Relaxed structures: Ru2Al3

In Ru2Al3, one Ru atom in 18 was replaced by Pd, Au or Pb. All runs used one cell of 45 atoms, in which the atoms and the lattice relaxed.

Pd substituting for Ru in Ru2Al3 (I4/mmm), 1 in 18, relaxed in r2SCAN:
{"group": "I4mm", "cell": {"a": 9.224, "c": 14.342}, "sites": [["Al", "2a", 0, 0, 0.0003], ["Al", "2a", 0, 0, 0.1911], ["Al", "2a", 0, 0, 0.8076], ["Al", "8c", 0.1647, 0.1647, 0.6929], ["Al", "8c", 0.1707, 0.1707, 0.3039], ["Al", "8c", 0.1715, 0.1715, 0.502], ["Al", "8d", 0, 0.3327, 0.0005], ["Al", "8d", 0, 0.333, 0.8064], ["Al", "8d", 0, 0.3341, 0.1941], ["Pd", "2a", 0, 0, 0.3952], ["Ru", "2a", 0, 0, 0.6017], ["Ru", "8c", 0.1664, 0.1664, 0.1071], ["Ru", "8c", 0.1665, 0.1665, 0.8949], ["Ru", "8d", 0, 0.3307, 0.394], ["Ru", "8d", 0, 0.3334, 0.6052]]}

Pd substituting for Ru in Ru2Al3 (I4/mmm), 1 in 18, relaxed in PBEsol:
{"group": "I4mm", "cell": {"a": 9.215, "c": 14.31}, "sites": [["Al", "2a", 0, 0, 0.0003], ["Al", "2a", 0, 0, 0.1909], ["Al", "2a", 0, 0, 0.8078], ["Al", "8c", 0.1648, 0.1648, 0.6928], ["Al", "8c", 0.1705, 0.1705, 0.3041], ["Al", "8c", 0.1712, 0.1712, 0.5018], ["Al", "8d", 0, 0.3327, 0.0005], ["Al", "8d", 0, 0.3331, 0.8066], ["Al", "8d", 0, 0.3341, 0.194], ["Pd", "2a", 0, 0, 0.3955], ["Ru", "2a", 0, 0, 0.6015], ["Ru", "8c", 0.1664, 0.1664, 0.1069], ["Ru", "8c", 0.1665, 0.1665, 0.8951], ["Ru", "8d", 0, 0.3307, 0.3942], ["Ru", "8d", 0, 0.3334, 0.605]]}

Au substituting for Ru in Ru2Al3 (I4/mmm), 1 in 18, relaxed in r2SCAN:
{"group": "I4mm", "cell": {"a": 9.238, "c": 14.364}, "sites": [["Al", "2a", 0, 0, 0.0014], ["Al", "2a", 0, 0, 0.1911], ["Al", "2a", 0, 0, 0.8091], ["Al", "8c", 0.1628, 0.1628, 0.6919], ["Al", "8c", 0.1744, 0.1744, 0.3021], ["Al", "8c", 0.1749, 0.1749, 0.5029], ["Al", "8d", 0, 0.3322, 0.0009], ["Al", "8d", 0, 0.3325, 0.8067], ["Al", "8d", 0, 0.335, 0.1942], ["Au", "2a", 0, 0, 0.3949], ["Ru", "2a", 0, 0, 0.5987], ["Ru", "8c", 0.1661, 0.1661, 0.8954], ["Ru", "8c", 0.1663, 0.1663, 0.1086], ["Ru", "8d", 0, 0.3304, 0.3936], ["Ru", "8d", 0, 0.3334, 0.6049]]}

Au substituting for Ru in Ru2Al3 (I4/mmm), 1 in 18, relaxed in PBEsol:
{"group": "I4mm", "cell": {"a": 9.228, "c": 14.333}, "sites": [["Al", "2a", 0, 0, 0.0015], ["Al", "2a", 0, 0, 0.191], ["Al", "2a", 0, 0, 0.8093], ["Al", "8c", 0.1628, 0.1628, 0.6918], ["Al", "8c", 0.1742, 0.1742, 0.3021], ["Al", "8c", 0.1747, 0.1747, 0.5027], ["Al", "8d", 0, 0.3322, 0.001], ["Al", "8d", 0, 0.3325, 0.8069], ["Al", "8d", 0, 0.3351, 0.1942], ["Au", "2a", 0, 0, 0.3952], ["Ru", "2a", 0, 0, 0.5982], ["Ru", "8c", 0.1661, 0.1661, 0.8957], ["Ru", "8c", 0.1664, 0.1664, 0.1085], ["Ru", "8d", 0, 0.3303, 0.3937], ["Ru", "8d", 0, 0.3334, 0.6046]]}

Pb substituting for Ru in Ru2Al3 (I4/mmm), 1 in 18, relaxed in r2SCAN:
{"group": "I4mm", "cell": {"a": 9.297, "c": 14.406}, "sites": [["Al", "2a", 0, 0, 0.0034], ["Al", "2a", 0, 0, 0.1915], ["Al", "2a", 0, 0, 0.8118], ["Al", "8c", 0.1587, 0.1587, 0.6898], ["Al", "8c", 0.1827, 0.1827, 0.2986], ["Al", "8c", 0.1841, 0.1841, 0.5047], ["Al", "8d", 0, 0.3318, 0.0015], ["Al", "8d", 0, 0.3321, 0.8068], ["Al", "8d", 0, 0.3366, 0.1953], ["Pb", "2a", 0, 0, 0.3969], ["Ru", "2a", 0, 0, 0.5914], ["Ru", "8c", 0.1648, 0.1648, 0.8965], ["Ru", "8c", 0.1658, 0.1658, 0.1112], ["Ru", "8d", 0, 0.3301, 0.3929], ["Ru", "8d", 0, 0.333, 0.604]]}

Pb substituting for Ru in Ru2Al3 (I4/mmm), 1 in 18, relaxed in PBEsol:
{"group": "I4mm", "cell": {"a": 9.288, "c": 14.377}, "sites": [["Al", "2a", 0, 0, 0.0036], ["Al", "2a", 0, 0, 0.1916], ["Al", "2a", 0, 0, 0.812], ["Al", "8c", 0.1587, 0.1587, 0.6895], ["Al", "8c", 0.1827, 0.1827, 0.2987], ["Al", "8c", 0.1837, 0.1837, 0.5044], ["Al", "8d", 0, 0.3319, 0.0016], ["Al", "8d", 0, 0.332, 0.807], ["Al", "8d", 0, 0.3368, 0.1952], ["Pb", "2a", 0, 0, 0.3969], ["Ru", "2a", 0, 0, 0.5908], ["Ru", "8c", 0.1646, 0.1646, 0.897], ["Ru", "8c", 0.1659, 0.1659, 0.1111], ["Ru", "8d", 0, 0.3302, 0.3931], ["Ru", "8d", 0, 0.333, 0.6036]]}
